Relaxed structures: Ti2TaRu4Al

In Ti2TaRu4Al, one Ta atom in 4 was replaced by Sc or Nb. All runs used one cell of 32 atoms, in which the atoms and the lattice relaxed.

Ti2TaRu4Al (R3m), relaxed in r2SCAN:
{"group": "R3m", "cell": {"a": 4.342, "c": 21.318}, "sites": [["Al", "3a", 0, 0, 0.7517], ["Ru", "3a", 0, 0, 0.1267], ["Ru", "3a", 0, 0, 0.3737], ["Ru", "3a", 0, 0, 0.6239], ["Ru", "3a", 0, 0, 0.8761], ["Ta", "3a", 0, 0, 0.0026], ["Ti", "3a", 0, 0, 0.2482], ["Ti", "3a", 0, 0, 0.4971]]}

Ti2TaRu4Al (R3m), relaxed in PBEsol:
{"group": "R3m", "cell": {"a": 4.318, "c": 21.2}, "sites": [["Al", "3a", 0, 0, 0.2483], ["Ru", "3a", 0, 0, 0.124], ["Ru", "3a", 0, 0, 0.3762], ["Ru", "3a", 0, 0, 0.626], ["Ru", "3a", 0, 0, 0.8733], ["Ta", "3a", 0, 0, 0.9976], ["Ti", "3a", 0, 0, 0.5027], ["Ti", "3a", 0, 0, 0.7518]]}

Ti2TaRu4Al (R3m), relaxed in r2SCAN+SOC:
{"group": "R3m", "cell": {"a": 4.342, "c": 21.317}, "sites": [["Al", "3a", 0, 0, 0.7517], ["Ru", "3a", 0, 0, 0.1266], ["Ru", "3a", 0, 0, 0.3737], ["Ru", "3a", 0, 0, 0.6239], ["Ru", "3a", 0, 0, 0.8761], ["Ta", "3a", 0, 0, 0.0026], ["Ti", "3a", 0, 0, 0.2482], ["Ti", "3a", 0, 0, 0.4971]]}

Ti2TaRu4Al (R3m), relaxed in HSE06:
{"group": "R3m", "cell": {"a": 4.326, "c": 21.253}, "sites": [["Al", "3a", 0, 0, 0.2481], ["Ru", "3a", 0, 0, 0.1237], ["Ru", "3a", 0, 0, 0.3763], ["Ru", "3a", 0, 0, 0.6264], ["Ru", "3a", 0, 0, 0.8732], ["Ta", "3a", 0, 0, 0.9973], ["Ti", "3a", 0, 0, 0.503], ["Ti", "3a", 0, 0, 0.752]]}

Ti2TaRu4Al (R3m), relaxed in HSE03:
{"group": "R3m", "cell": {"a": 4.329, "c": 21.263}, "sites": [["Al", "3a", 0, 0, 0.2481], ["Ru", "3a", 0, 0, 0.1237], ["Ru", "3a", 0, 0, 0.3763], ["Ru", "3a", 0, 0, 0.6264], ["Ru", "3a", 0, 0, 0.8732], ["Ta", "3a", 0, 0, 0.9973], ["Ti", "3a", 0, 0, 0.503], ["Ti", "3a", 0, 0, 0.752]]}

Sc substituting for Ta in Ti2TaRu4Al (R3m), 1 in 4, relaxed in r2SCAN:
{"group": "R3m", "cell": {"a": 8.689, "c": 21.301}, "sites": [["Al", "3a", 0, 0, 0.2486], ["Al", "9b", 0.1673, 0.3345, 0.582], ["Ru", "3a", 0, 0, 0.1256], ["Ru", "3a", 0, 0, 0.3766], ["Ru", "3a", 0, 0, 0.6257], ["Ru", "3a", 0, 0, 0.8712], ["Ru", "9b", 0.0019, 0.501, 0.1241], ["Ru", "9b", 0.0044, 0.5022, 0.3767], ["Ru", "9b", 0.1673, 0.3345, 0.2065], ["Ru", "9b", 0.1695, 0.339, 0.9591], ["Sc", "3a", 0, 0, 0.9968], ["Ta", "9b", 0.1668, 0.3335, 0.3306], ["Ti", "3a", 0, 0, 0.5028], ["Ti", "3a", 0, 0, 0.7523], ["Ti", "9b", 0.002, 0.501, 0.7513], ["Ti", "9b", 0.1667, 0.3334, 0.8365]]}

Sc substituting for Ta in Ti2TaRu4Al (R3m), 1 in 4, relaxed in PBEsol:
{"group": "R3m", "cell": {"a": 8.643, "c": 21.191}, "sites": [["Al", "3a", 0, 0, 0.2486], ["Al", "9b", 0.1674, 0.3348, 0.582], ["Ru", "3a", 0, 0, 0.1254], ["Ru", "3a", 0, 0, 0.3768], ["Ru", "3a", 0, 0, 0.6256], ["Ru", "3a", 0, 0, 0.8711], ["Ru", "9b", 0.0019, 0.501, 0.1241], ["Ru", "9b", 0.0041, 0.502, 0.3769], ["Ru", "9b", 0.1673, 0.3345, 0.2063], ["Ru", "9b", 0.1693, 0.3385, 0.9591], ["Sc", "3a", 0, 0, 0.997], ["Ta", "9b", 0.1668, 0.3336, 0.3308], ["Ti", "3a", 0, 0, 0.5026], ["Ti", "3a", 0, 0, 0.7523], ["Ti", "9b", 0.0021, 0.5011, 0.7513], ["Ti", "9b", 0.1668, 0.3335, 0.8363]]}

Sc substituting for Ta in Ti2TaRu4Al (R3m), 1 in 4, relaxed in HSE06:
{"group": "R3m", "cell": {"a": 8.657, "c": 21.225}, "sites": [["Al", "3a", 0, 0, 0.2484], ["Al", "9b", 0.1675, 0.3349, 0.5818], ["Ru", "3a", 0, 0, 0.1256], ["Ru", "3a", 0, 0, 0.3767], ["Ru", "3a", 0, 0, 0.6258], ["Ru", "3a", 0, 0, 0.8711], ["Ru", "9b", 0.0018, 0.5009, 0.1241], ["Ru", "9b", 0.0046, 0.5023, 0.3769], ["Ru", "9b", 0.1672, 0.3345, 0.2065], ["Ru", "9b", 0.1695, 0.3391, 0.9591], ["Sc", "3a", 0, 0, 0.9969], ["Ta", "9b", 0.1668, 0.3335, 0.3306], ["Ti", "3a", 0, 0, 0.5027], ["Ti", "3a", 0, 0, 0.7523], ["Ti", "9b", 0.0023, 0.5011, 0.7514], ["Ti", "9b", 0.1667, 0.3334, 0.8364]]}

Nb substituting for Ta in Ti2TaRu4Al (R3m), 1 in 4, relaxed in r2SCAN:
{"group": "R3m", "cell": {"a": 8.684, "c": 21.32}, "sites": [["Al", "3a", 0, 0, 0.2483], ["Al", "9b", 0.0002, 0.5001, 0.2482], ["Nb", "3a", 0, 0, 0.9972], ["Ru", "3a", 0, 0, 0.1239], ["Ru", "3a", 0, 0, 0.3761], ["Ru", "3a", 0, 0, 0.6262], ["Ru", "3a", 0, 0, 0.8731], ["Ru", "9b", 0, 0.5, 0.8733], ["Ru", "9b", 0.0001, 0.5, 0.1239], ["Ru", "9b", 0.0002, 0.5001, 0.3762], ["Ru", "9b", 0.1668, 0.3336, 0.9596], ["Ta", "9b", 0.1667, 0.3334, 0.3308], ["Ti", "3a", 0, 0, 0.5029], ["Ti", "3a", 0, 0, 0.7518], ["Ti", "9b", 0.1667, 0.3334, 0.8363], ["Ti", "9b", 0.1668, 0.3336, 0.0852]]}

Nb substituting for Ta in Ti2TaRu4Al (R3m), 1 in 4, relaxed in PBEsol:
{"group": "R3m", "cell": {"a": 8.637, "c": 21.201}, "sites": [["Al", "3a", 0, 0, 0.2483], ["Al", "9b", 0, 0.5, 0.2483], ["Nb", "3a", 0, 0, 0.9974], ["Ru", "3a", 0, 0, 0.124], ["Ru", "3a", 0, 0, 0.3762], ["Ru", "3a", 0, 0, 0.626], ["Ru", "3a", 0, 0, 0.8731], ["Ru", "9b", 0, 0.5, 0.1241], ["Ru", "9b", 0.0001, 0.5, 0.3763], ["Ru", "9b", 0.1667, 0.3334, 0.2066], ["Ru", "9b", 0.1667, 0.3335, 0.9594], ["Ta", "9b", 0.1667, 0.3334, 0.331], ["Ti", "3a", 0, 0, 0.5027], ["Ti", "3a", 0, 0, 0.7518], ["Ti", "9b", 0.1667, 0.3335, 0.836], ["Ti", "9b", 0.1667, 0.3335, 0.0852]]}

Nb substituting for Ta in Ti2TaRu4Al (R3m), 1 in 4, relaxed in r2SCAN+SOC:
{"group": "R3m", "cell": {"a": 8.684, "c": 21.319}, "sites": [["Al", "3a", 0, 0, 0.7517], ["Al", "9b", 0.1668, 0.3336, 0.0851], ["Nb", "3a", 0, 0, 0.0028], ["Ru", "3a", 0, 0, 0.1269], ["Ru", "3a", 0, 0, 0.3738], ["Ru", "3a", 0, 0, 0.6239], ["Ru", "3a", 0, 0, 0.8761], ["Ru", "9b", 0.0003, 0.5002, 0.3737], ["Ru", "9b", 0.1667, 0.3333, 0.46], ["Ru", "9b", 0.1667, 0.3334, 0.2095], ["Ru", "9b", 0.1668, 0.3336, 0.9572], ["Ta", "9b", 0.0001, 0.5001, 0.0026], ["Ti", "3a", 0, 0, 0.2482], ["Ti", "3a", 0, 0, 0.4971], ["Ti", "9b", 0.0001, 0.5001, 0.4971], ["Ti", "9b", 0.0003, 0.5001, 0.2481]]}

Nb substituting for Ta in Ti2TaRu4Al (R3m), 1 in 4, relaxed in HSE06:
{"group": "R3m", "cell": {"a": 8.652, "c": 21.25}, "sites": [["Al", "3a", 0, 0, 0.2481], ["Al", "9b", 0.0001, 0.5, 0.2481], ["Nb", "3a", 0, 0, 0.9971], ["Ru", "3a", 0, 0, 0.1237], ["Ru", "3a", 0, 0, 0.3763], ["Ru", "3a", 0, 0, 0.6264], ["Ru", "3a", 0, 0, 0.8731], ["Ru", "9b", 0, 0.5, 0.8732], ["Ru", "9b", 0.0001, 0.5, 0.6265], ["Ru", "9b", 0.1667, 0.3333, 0.4571], ["Ru", "9b", 0.1667, 0.3334, 0.7097], ["Ta", "9b", 0.1667, 0.3334, 0.3307], ["Ti", "3a", 0, 0, 0.503], ["Ti", "3a", 0, 0, 0.752], ["Ti", "9b", 0.1667, 0.3335, 0.8363], ["Ti", "9b", 0.1667, 0.3335, 0.0853]]}

Nb substituting for Ta in Ti2TaRu4Al (R3m), 1 in 4, relaxed in HSE03:
{"group": "R3m", "cell": {"a": 8.657, "c": 21.26}, "sites": [["Al", "3a", 0, 0, 0.7519], ["Al", "9b", 0.1667, 0.3334, 0.0852], ["Nb", "3a", 0, 0, 0.0029], ["Ru", "3a", 0, 0, 0.1269], ["Ru", "3a", 0, 0, 0.3736], ["Ru", "3a", 0, 0, 0.6237], ["Ru", "3a", 0, 0, 0.8763], ["Ru", "9b", 0, 0.5, 0.6236], ["Ru", "9b", 0.1667, 0.3333, 0.2096], ["Ru", "9b", 0.1667, 0.3333, 0.4601], ["Ru", "9b", 0.1667, 0.3334, 0.7069], ["Ta", "9b", 0.0001, 0.5, 0.0026], ["Ti", "3a", 0, 0, 0.248], ["Ti", "3a", 0, 0, 0.497], ["Ti", "9b", 0.0001, 0.5001, 0.4971], ["Ti", "9b", 0.0002, 0.5001, 0.248]]}
